Relaxed structures: ScCu2InO4

In ScCu2InO4, every In atom was replaced by Al or Ga. Each began in the structure of ScCu2InO4, and the atoms and the lattice relaxed within its symmetry.

ScCu2InO4 (P-3m1), relaxed in LDA (Quantum ESPRESSO):
{"group": "P-3m1", "cell": {"a": 3.21, "c": 11.312}, "sites": [["Cu", "2d", "1/3", "2/3", 0.255], ["In", "1a", 0, 0, 0], ["O", "2d", "1/3", "2/3", 0.0953], ["O", "2d", "1/3", "2/3", 0.413], ["Sc", "1b", 0, 0, 0.5]]}

ScCu2AlO4 (P-3m1), relaxed in LDA (Quantum ESPRESSO):
{"group": "P-3m1", "cell": {"a": 2.99, "c": 11.248}, "sites": [["Al", "1a", 0, 0, 0], ["Cu", "2d", "1/3", "2/3", 0.2433], ["O", "2d", "1/3", "2/3", 0.0811], ["O", "2d", "1/3", "2/3", 0.4033], ["Sc", "1b", 0, 0, 0.5]]}

ScCu2GaO4 (P-3m1), relaxed in LDA (Quantum ESPRESSO):
{"group": "P-3m1", "cell": {"a": 3.05, "c": 11.272}, "sites": [["Cu", "2d", "1/3", "2/3", 0.2468], ["Ga", "1a", 0, 0, 0], ["O", "2d", "1/3", "2/3", 0.0856], ["O", "2d", "1/3", "2/3", 0.4061], ["Sc", "1b", 0, 0, 0.5]]}

ScCu2GaO4 (P-3m1), held on the lattice of ScCu2InO4, relaxed in LDA (Quantum ESPRESSO):
{"group": "P-3m1", "cell": {"a": 3.209, "c": 11.312}, "sites": [["Cu", "2d", "1/3", "2/3", 0.2474], ["Ga", "1a", 0, 0, 0], ["O", "2d", "1/3", "2/3", 0.0842], ["O", "2d", "1/3", "2/3", 0.409], ["Sc", "1b", 0, 0, 0.5]]}
